Computed properties of ZrPt2In (Pm-3m)

ZrPt2In was derived from ZrPt2In (Fm-3m) by rearranging the Zr and In atoms into a pattern of space group Pm-3m.

Structure relaxed by r2SCAN in our DFT code. Also run on that structure: the hybrid HSE06 (our DFT code). Relaxed separately: PBEsol (our DFT code) and the machine-learned potential PET-OMAD-S.

Computing times, on virtual CPUs of a shared AMD EPYC server
Method | k-points | One run
r2SCAN (our DFT code) | 5×5×5 | 49 s on 1 CPU
r2SCAN (VASP) | 5×5×5 | not given
PBEsol (our DFT code) | 5×5×5 | 32 s on 1 CPU
r2SCAN+SOC (our DFT code) | 5×5×5 | 72 s on 2 CPUs
HSE06 (our DFT code) | 5×5×5 | 32 s on 12 CPUs
PET-OMAD-S | n/a | under 1 s on 1 CPU
One run is the wall time to compute the 16-atom cell from scratch, at fixed geometry with those k-points, plus any analysis of its bands, orbitals and charges, which differs between methods.

HSE06 tends to make a metal's bands too wide and its moments too large, so a GGA is often nearer to measurement. The density of states is a broadened average over interpolated bands, and can be 20% or more from the value at the Fermi level itself.

Property | r2SCAN | HSE06 | PBEsol | PET-OMAD-S
Formation energy (eV/atom) | −0.872 | n/a | −0.781 | −0.777
Volume per atom (Å³) | 18.50 | n/a | 18.14 | 18.14
Bulk modulus (GPa) | n/a | n/a | n/a | 133
Density of states within 0.4 eV of E_F (states/eV per atom) | 0.40 | 0.33 | 0.44 | n/a

It has no band gap in r2SCAN, and the states at the Fermi level are mainly Zr d and Pt d. It has none in HSE06 either.

At 0 K, PBEsol finds no imaginary vibration at the zone centre. In r2SCAN another ordering, of space group Fm-3m, lies 44 meV/atom lower.

The crystal is cubic (Pm-3m). Its primitive cell in POSCAR format:
ZrPt2In
1.0
0 0 6.665
6.665 0 0
0 6.665 0
Zr In Pt
4 4 8
Direct
0 0 0
0 0.5 0.5
0.5 0 0.5
0 0 0.5
0.5 0.5 0
0.5 0.5 0.5
0.5 0 0
0 0.5 0
0.2383 0.2383 0.2617
0.2383 0.7617 0.7383
0.7617 0.2383 0.7383
0.7617 0.7617 0.2617
0.7617 0.7617 0.7383
0.7617 0.2383 0.2617
0.2383 0.7617 0.2617
0.2383 0.2383 0.7383